Tetragonal ZrSnSe4 from first principles

ZrSnSe4 was built from HfSnS4 (P-4m2; itself made from HfO2 by substitution) by replacing Hf by Zr, then replacing S by Se.

Structure relaxed by PBE in the program GPAW. Also run on that structure: LAK (VASP). Relaxed separately: the machine-learned potential SevenNet-l3i5.

Computing times, on virtual CPUs of a shared server
Method | k-points | One run
PBE (GPAW) | 9×9×6 | 2.8 min on 4 CPUs
LAK (VASP) | 9×9×6 | not given
HSEsol (VASP) | 5×5×3 | not given
SevenNet-l3i5 | n/a | under 1 s on 1 CPU
One run is the wall time to compute the 6-atom cell from scratch, at fixed geometry with those k-points, plus any analysis of its bands, orbitals and charges, which differs between methods.

A machine-learned potential finds that this structure, once disturbed, distorts and gains at least 84 meV per atom. The density of states is a broadened average over interpolated bands, and can be 20% or more from the value at the Fermi level itself.

Property | Method and value
Formation energy (eV/atom) | PBE gives −0.647, SevenNet-l3i5 gives −0.632
Volume per atom (Å³) | PBE gives 25.74, SevenNet-l3i5 gives 25.54
Density of states at E_F (states/eV per atom) | PBE gives 0.21, LAK gives 0.13
Highest phonon at Γ (cm⁻¹) | SevenNet-l3i5 gives 192

It has no band gap in PBE, and the states at the Fermi level are mainly Se p.

At 0 K, local-orbital PBE in the program CP2K finds no imaginary vibration at the zone centre, though SevenNet-l3i5 finds it unstable against strain.

data_ZrSnSe4
_symmetry_space_group_name_H-M 'P-4m2'
_symmetry_Int_Tables_number 115
_cell_length_a 4.632
_cell_length_b 4.632
_cell_length_c 7.198
_cell_angle_alpha 90
_cell_angle_beta 90
_cell_angle_gamma 90
loop_
_atom_site_label
_atom_site_fract_x
_atom_site_fract_y
_atom_site_fract_z
Se1 0.5 0 0.2986
Se2 0 0.5 0.174
Sn1 0.5 0.5 0.5
Zr1 0 0 0